Relaxed structures: MgZn2O3

The Mg and Zn atoms of MgZn2O3 were arranged in different patterns on the sites that they share. All patterns used one cell of 12 atoms with 6 of these sites, and the atoms and the lattice relaxed.

MgZn2O3 (Cm), Cm order with 50% unlike pairs, relaxed in PBEsol (GPAW):
{"group": "Cm", "cell": {"a": 11.765, "b": 3.259, "c": 7.648, "beta": 104.36}, "sites": [["Mg", "2a", 0.224, 0.5, 0.945], ["Mg", "2a", 0.2775, 0.5, 0.5507], ["O", "2a", 0.0963, 0.5, 0.072], ["O", "2a", 0.1519, 0.5, 0.6826], ["O", "2a", 0.2614, 0, 0.4039], ["O", "2a", 0.3172, 0, 0.0154], ["O", "2a", 0.4274, 0.5, 0.7388], ["O", "2a", 0.4832, 0.5, 0.3508], ["Zn", "2a", 0.0564, 0, 0.6135], ["Zn", "2a", 0.1101, 0, 0.2216], ["Zn", "2a", 0.3886, 0, 0.2762], ["Zn", "2a", 0.4455, 0, 0.8901]]}

MgZn2O3 (Cm), Cm order with 44% unlike pairs, relaxed in PBEsol (GPAW):
{"group": "Cm", "cell": {"a": 11.771, "b": 3.258, "c": 7.639, "beta": 104.07}, "sites": [["Mg", "2a", 0.1105, 0, 0.2192], ["Mg", "2a", 0.28, 0.5, 0.5538], ["O", "2a", 0.0946, 0.5, 0.0723], ["O", "2a", 0.1517, 0.5, 0.6808], ["O", "2a", 0.2597, 0, 0.4052], ["O", "2a", 0.3161, 0, 0.0161], ["O", "2a", 0.4288, 0.5, 0.7396], ["O", "2a", 0.4832, 0.5, 0.3497], ["Zn", "2a", 0.0566, 0, 0.6126], ["Zn", "2a", 0.221, 0.5, 0.9428], ["Zn", "2a", 0.3875, 0, 0.2791], ["Zn", "2a", 0.4453, 0, 0.8894]]}

MgZn2O3 (Cm), Cm order with 39% unlike pairs, relaxed in PBEsol (GPAW):
{"group": "Cm", "cell": {"a": 11.818, "b": 3.258, "c": 7.61, "beta": 104.23}, "sites": [["Mg", "2a", 0.0584, 0, 0.6141], ["Mg", "2a", 0.2794, 0.5, 0.5544], ["O", "2a", 0.0948, 0.5, 0.0721], ["O", "2a", 0.1519, 0.5, 0.6806], ["O", "2a", 0.26, 0, 0.4057], ["O", "2a", 0.3163, 0, 0.0144], ["O", "2a", 0.4297, 0.5, 0.7378], ["O", "2a", 0.4818, 0.5, 0.351], ["Zn", "2a", 0.1095, 0, 0.2222], ["Zn", "2a", 0.2219, 0.5, 0.9431], ["Zn", "2a", 0.387, 0, 0.2765], ["Zn", "2a", 0.4444, 0, 0.8884]]}
